Crystal record: K2NaSbO4 (I-4)

The starting structure is a calculated one from the Alexandria database (agm004764897).

We optimised the atoms and lattice with plane-wave r2SCAN in our DFT code, keeping the symmetry. We then ran the hybrid DSH (our DFT code) on the result. For comparison we relaxed it with PBEsol (our DFT code).

Computing times, on virtual CPUs of a shared AMD EPYC server
Method | k-points | One run
r2SCAN (our DFT code) | 5×5×5 | 30 s on 1 CPU
r2SCAN (VASP) | 5×5×5 | not given
PBEsol (our DFT code) | 5×5×5 | 20 s on 1 CPU
r2SCAN+D3(BJ) (our DFT code) | 5×5×5 | 18 s on 1 CPU
DSH (our DFT code) | 3×3×3 | 48 s on 1 CPU
RPA@r2SCAN (VASP) | n/a | not given
One run is the wall time to compute the 8-atom cell from scratch, at fixed geometry with those k-points, plus any analysis of its bands, orbitals and charges, which differs between methods. One run of DSH (our DFT code) leaves out the run for its permittivity. The RPA's time for a cell covers about twenty starts of its program, on the primitive cell and several k-meshes, which count as one run.

Spin-orbit coupling is left out of the properties listed below, though the crystal holds Sb. DSH is the doubly screened hybrid on PBE, with full exact exchange at short range, a share 1/ε∞ at long range, and a range that follows from the valence electrons' density. By the cell's electronic permittivity in r2SCAN, 1/ε∞ is 38.2%.

{"space_group": "I-4 (No. 82)", "abc_angstrom": [6.174, 6.174, 7.605], "angles": [90, 90, 90], "sites": [["O", "8g", 0.202, 0.342, 0.115], ["Na", "2b", 0, 0, 0.5], ["K", "2a", 0, 0, 0], ["K", "2d", 0.5, 0, 0.25], ["Sb", "2c", 0, 0.5, 0.25]]}

At 0 K, r2SCAN finds no imaginary vibration at the zone centre, though local-orbital LDA in the program SIESTA finds it unstable against strain. The RPA's numerical error is about 5 meV per atom in a crystal with a clear gap and 15 in one without, or at times three times that, so it doesn't resolve smaller differences. In RPA@r2SCAN (VASP), at the r2SCAN geometry, this crystal's formation energy from the elements is −1.775 eV/atom.

Property | r2SCAN | DSH | PBEsol
Band gap (eV) | 3.39 | 7.00 | 2.72
Formation energy (eV/atom) | −1.718 | n/a | −1.589
Volume per atom (Å³) | 18.12 | n/a | 18.30
Bulk modulus (GPa) | n/a | n/a | 27
Harmonic-mean electron mass (m_e) | 0.492 | n/a | 0.482
Long-wavelength refractive index | n/a | n/a | 1.67

In r2SCAN the gap is indirect; the valence edge is mainly O p. Local-orbital LDA in the program SIESTA disagrees on the volume per atom, giving 16.74 Å³. SOGGA11 in the program VASP has no result, as it relaxes the parent to another structure. The hybrid HSE06 in our DFT code has no result, as it relaxes the parent to another structure.